SbTe2I (Pmma)

SbTe2I was derived from AuTe2I (Pmma) by replacing Au by Sb.

VASP relaxed the cell in PBEsol, with PBE PAW potentials (Sb, Te, I), a 450 eV cutoff, Gaussian smearing of 0.1 eV. A copy was also relaxed with the machine-learned potential PET-MAD-S 1.6.

Computing times, on virtual CPUs of a shared server
Method | k-points | One run
PBEsol (VASP) | 3×9×8 | 2.3 min on 1 CPU
PET-MAD-S 1.6 | n/a | under 1 s on 1 CPU
One run is the wall time to compute the 8-atom cell from scratch, at fixed geometry with those k-points, plus any analysis of its bands, orbitals and charges, which differs between methods.

The cell's proportions changed by 28% as it relaxed. The density of states is a broadened average over interpolated bands, and can be 20% or more from the value at the Fermi level itself. The formation energy's elemental references include the I2 molecule.

The crystal is orthorhombic (Pmma). Its primitive cell in fractional coordinates:
a, b, c = 11.548, 4.259, 5.673 Å; α, β, γ = 90°, 90°, 90°
Te 0.5913 0.5 0.1548
Te 0.4087 0.5 0.8452
Te 0.9087 0.5 0.1548
Te 0.0913 0.5 0.8452
I 0.25 0 0.3372
I 0.75 0 0.6628
Sb 0.5 0 0.5
Sb 0 0 0.5

Property | PBEsol | PET-MAD-S 1.6
Formation energy (eV/atom) | −0.151 | −0.206
Volume per atom (Å³) | 34.87 | 37.68
Bulk modulus (GPa) | n/a | 22
Density of states at E_F (states/eV per atom) | 0.32 | n/a

It has no band gap in PBEsol, and the states at the Fermi level are mainly Te p and Sb p.

At 0 K, PET-MAD-S 1.6 finds a vibration that is very soft or unstable.